Relaxed structures: ScIn3Te4

The outermost plane of Te on both faces of a (100) film of ScIn3Te4 was replaced by S or Se. The film has 16 atoms in its cell. They relaxed, at the in-plane lattice that an earlier step gave it.

A (100) film of ScIn3Te4, about 8 Å thick, relaxed in LDA (VASP):
16
Lattice="8.2169 0 0 0 6.8964 0 0 0 20.2252" pbc="T T F"
Te 5.784 1.662 6.512
Te 2.433 5.234 6.512
In 4.108 3.448 7.808
Sc 4.108 0 7.936
In 0 0 8.306
In 0 3.448 8.251
Te 2.601 1.742 9.502
Te 5.616 5.154 9.502
Te 6.709 1.706 10.724
Te 1.508 5.191 10.724
In 4.108 3.448 11.919
In 4.108 0 11.974
Sc 0 3.448 12.289
In 0 0 12.417
Te 1.676 1.786 13.713
Te 6.541 5.111 13.713

A (100) film of ScIn3Te4, about 8 Å thick, with S for the outermost Te, relaxed in LDA (VASP):
16
Lattice="8.2169 0 0 0 6.8964 0 0 0 20.1456" pbc="T T F"
S 5.463 1.694 6.812
S 2.754 5.202 6.812
In 4.108 3.448 7.848
Sc 4.108 0 7.86
In 0 0 8.27
In 0 3.448 8.278
Te 2.582 1.718 9.515
Te 5.635 5.178 9.515
Te 6.69 1.73 10.631
Te 1.527 5.166 10.631
In 4.108 0 11.867
In 4.108 3.448 11.876
In 0 0 12.298
Sc 0 3.448 12.285
S 1.355 1.754 13.333
S 6.862 5.142 13.333

A (100) film of ScIn3Te4, about 8 Å thick, with Se for the outermost Te, relaxed in LDA (VASP):
16
Lattice="8.2169 0 0 0 6.8964 0 0 0 20.1456" pbc="T T F"
Se 5.611 1.684 6.704
Se 2.606 5.212 6.704
In 4.108 3.448 7.83
Sc 4.108 0 7.87
In 0 0 8.248
In 0 3.448 8.234
Te 2.593 1.721 9.495
Te 5.624 5.176 9.495
Te 6.701 1.728 10.651
Te 1.516 5.169 10.651
In 4.108 0 11.912
In 4.108 3.448 11.898
In 0 0 12.316
Sc 0 3.448 12.276
Se 1.502 1.764 13.441
Se 6.715 5.132 13.441
